Relaxed structures: TiVSi4

In TiVSi4, every V atom was replaced by Nb, Mo, Hf or Ta. Each began in the structure of TiVSi4, and the atoms and the lattice relaxed within its symmetry.

TiTaSi4 (F222), relaxed in PBE (VASP):
{"group": "F222", "cell": {"a": 4.814, "b": 8.328, "c": 8.635}, "sites": [["Si", "8f", 0, 0.1607, 0], ["Si", "8i", 0.25, 0.0959, 0.25], ["Ta", "4b", 0, 0, 0.5], ["Ti", "4d", 0.25, 0.25, 0.75]]}

TiHfSi4 (F222), held on the lattice of TiVSi4, relaxed in PBE (VASP):
{"group": "F222", "cell": {"a": 4.692, "b": 8.126, "c": 8.461}, "sites": [["Hf", "4b", 0, 0, 0.5], ["Si", "8f", 0, 0.1622, 0], ["Si", "8i", 0.25, 0.0916, 0.25], ["Ti", "4d", 0.25, 0.25, 0.75]]}
